YZr2Zn9 (R-3m)

The starting structure is a calculated one from the Alexandria database (agm005925107).

We optimised the atoms and lattice with plane-wave r2SCAN in our DFT code, keeping the symmetry. We then ran the hybrid HSE06 (our DFT code) on the result. For comparison we relaxed it with PBEsol (our DFT code) and the machine-learned potential MACE-MPA-0.

Computing times, on virtual CPUs of a shared AMD EPYC server
Method | k-points | One run
r2SCAN (our DFT code) | 7×7×7 | 70 s on 1 CPU
r2SCAN (VASP) | 7×7×7 | not given
PBEsol (our DFT code) | 7×7×7 | 55 s on 1 CPU
r2SCAN (our DFT code, second run) | 7×7×7 | 46 s on 1 CPU
HSE06 (our DFT code) | 7×7×7 | 57 s on 12 CPUs
HISS (our DFT code) | 7×7×7 | 51 s on 12 CPUs
MACE-MPA-0 | n/a | under 1 s on 1 CPU
One run is the wall time to compute the 12-atom cell from scratch, at fixed geometry with those k-points, plus any analysis of its bands, orbitals and charges, which differs between methods.

HSE06 tends to make a metal's bands too wide and its moments too large, so a GGA is often nearer to measurement. The density of states is a broadened average over interpolated bands, and can be 20% or more from the value at the Fermi level itself.

The crystal is trigonal (R-3m). Its primitive cell in POSCAR format:
YZr2Zn9
1.0
2.6248 4.5464 0
-5.2497 0 0
0 -3.0309 8.3037
Zn Y Zr
9 1 2
Direct
0 0.5 0.5
0.6708 0.3354 0.0062
0.3292 0.6646 0.9938
0.3334 0.9228 0.744
0.6666 0.0772 0.256
0.8213 0.4106 0.744
0.1787 0.5894 0.256
0.3334 0.4106 0.744
0.6666 0.5894 0.256
0 0 0
0.2866 0.1433 0.43
0.7134 0.8567 0.57

Property | r2SCAN | HSE06 | PBEsol | MACE-MPA-0
Formation energy (eV/atom) | −0.353 | n/a | −0.329 | −0.307
Volume per atom (Å³) | 16.52 | n/a | 16.15 | 16.94
Bulk modulus (GPa) | n/a | n/a | 105 | 81
Density of states within 0.4 eV of E_F (states/eV per atom) | 0.63 | 0.54 | 0.67 | n/a
Shear modulus (GPa) | n/a | n/a | 54 | 47
Debye temperature from elasticity (K) | n/a | n/a | 354 | 333
Highest phonon at Γ (cm⁻¹) | n/a | n/a | 265 | 214

It has no band gap in r2SCAN. It has none in HSE06 or HISS either.

At 0 K, PBEsol finds no imaginary vibration at the zone centre.